Crystal record: Be2CdSe2Te (Cmc21)

Be2CdSe2Te was built from Mg2CdSe2Te (Cmc21) by replacing Mg by Be.

r2SCAN: meta-GGA DFT (our DFT code), gave the structure
HSE06: hybrid DFT (VASP), relaxed for itself
PBEsol: plane-wave DFT (our DFT code), relaxed for itself

Computing times, on virtual CPUs of a shared AMD EPYC server
Method | k-points | One run
r2SCAN (our DFT code) | 4×4×4 | 66 s on 1 CPU
PBEsol (our DFT code) | 4×4×4 | 34 s on 1 CPU
r2SCAN+D4 (our DFT code) | 4×4×4 | 54 s on 1 CPU
r2SCAN-L (VASP) | 4×4×4 | not given
DSH (VASP) | 2×2×2 | not given
HSE06 (VASP) | 3×3×3 | not given
One run is the wall time to compute the 12-atom cell from scratch, at fixed geometry with those k-points, plus any analysis of its bands, orbitals and charges, which differs between methods. One run of DSH (VASP) leaves out the run for its permittivity. Semilocal runs correct the energies, forces and stresses of HSE06 (VASP) for a coarse k-mesh, and a single run's time leaves them out.

Spin-orbit coupling is left out of the properties listed below, though the crystal holds Te. The HSE06 k-mesh is coarse, which can put its gap about 0.05 eV off.

Property | r2SCAN | HSE06 | PBEsol
Band gap (eV) | 2.07 | 2.49 | 1.63
Formation energy (eV/atom) | −0.720 | −0.722 | −0.578
Volume per atom (Å³) | 22.11 | 21.95 | 21.54
Mean static permittivity | 9.8 | n/a | 10.3
Bulk modulus (GPa) | n/a | n/a | 63
Harmonic-mean electron mass (m_e) | 0.361 | n/a | 0.354

In r2SCAN the gap is indirect; the valence edge is mainly Se p and Te p.

At 0 K, r2SCAN finds no imaginary vibration at the zone centre.

The crystal is orthorhombic (Cmc21). Its primitive cell in fractional coordinates:
a, b, c = 6.972, 6.972, 6.397 Å; α, β, γ = 90°, 90°, 58.56°
Be 0.3331 0.0323 0.0001
Be 0.6669 0.9677 0.5001
Be 0.9677 0.6669 0.0001
Be 0.0323 0.3331 0.5001
Se 0.3415 0.0441 0.6449
Se 0.6585 0.9559 0.1449
Se 0.9559 0.6585 0.6449
Se 0.0441 0.3415 0.1449
Cd 0.3086 0.6914 0.5338
Cd 0.6914 0.3086 0.0338
Te 0.2822 0.7178 0.0963
Te 0.7178 0.2822 0.5963

Be has 3 Se at 2.24 to 2.28 and 1 Te at 2.47 Å; Cd has 2 Se at 2.68 and 2 Te at 2.80 to 2.82 Å.